Computed properties of Pd2Ga2Al (P-3m1)

Pd2Ga2Al was modelled from Ni2Ga2Al (P-3m1) by replacing Ni by Pd.

Method
The geometry is from r2SCAN (our DFT code, 500 eV cutoff) under symmetry constraints. Values from PBEsol (our DFT code) follow a separate relaxation.

Computing times, on virtual CPUs of a shared AMD EPYC server
Method | k-points | One run
r2SCAN (our DFT code) | 11×11×8 | 39 s on 1 CPU
PBEsol (our DFT code) | 11×11×8 | 24 s on 1 CPU
rSCAN (GPAW) | 11×11×8 | not given
HSE06 (our DFT code) | 9×9×7 | 34 s on 6 CPUs
RPA@r2SCAN (VASP) | n/a | not given
One run is the wall time to compute the 5-atom cell from scratch, at fixed geometry with those k-points, plus any analysis of its bands, orbitals and charges, which differs between methods. The RPA's time for a cell covers about twenty starts of its program, on the primitive cell and several k-meshes, which count as one run.

The plasma energy is the unscreened one, from the bands' slopes on the Fermi surface, which was sampled on a fine grid of its own, and not on the k-mesh. It is not the plasmon's energy, which is shifted by transitions between bands. Among metals that have been measured, Drude fits to optical data mostly come within 10% of such values for simple and noble metals. They are up to about 40% lower for transition metals and their compounds, and lower still for strongly correlated ones. The mean over directions is a root mean square. The resistivity is only the part that phonons cause in a perfect, ordered crystal, by the Boltzmann equation with harmonic phonons and no thermal expansion. In tests, half of 74 compounds measured 1.1 to 2 times r2SCAN's value, or 1.2 to 2.1 times PBEsol's, in part from their defects. A quarter measured more, carbides often several times as much, and a few about a third less than was computed. The mean over directions is the inverse of the mean conductivity, and is near a polycrystal's value.

Structure
The crystal is trigonal (P-3m1). Its primitive cell in JSON:
{"lattice_angstrom": [[4.2327, 0.0, 0.0], [-2.1163, 3.6656, 0.0], [0.0, 0.0, 5.1616]], "species": ["Al", "Pd", "Pd", "Ga", "Ga"], "fractional": [[0.0, 0.0, 0.0], [0.3333, 0.6667, 0.1506], [0.6667, 0.3333, 0.8494], [0.3333, 0.6667, 0.6401], [0.6667, 0.3333, 0.3599]]}

Stability
At 0 K, r2SCAN finds no imaginary vibration in a supercell of 240 atoms. The RPA's numerical error is about 5 meV per atom in a crystal with a clear gap and 15 in one without, or at times three times that, so it doesn't resolve smaller differences. In RPA@r2SCAN (VASP), at the r2SCAN geometry, this crystal's formation energy from the elements is −0.658 eV/atom.

Properties
Formation energy (eV/atom): r2SCAN gives −0.640, PBEsol gives −0.647
Volume per atom (Å³): r2SCAN gives 16.02, PBEsol gives 15.87
Resistivity from phonons at 300 K (mean over directions), in μΩ cm: r2SCAN gives 9.18, PBEsol gives 9.78
Drude plasma energy (mean over directions), in eV: r2SCAN gives 5.94, PBEsol gives 5.82

It has no band gap in r2SCAN. It has none in HSE06 either.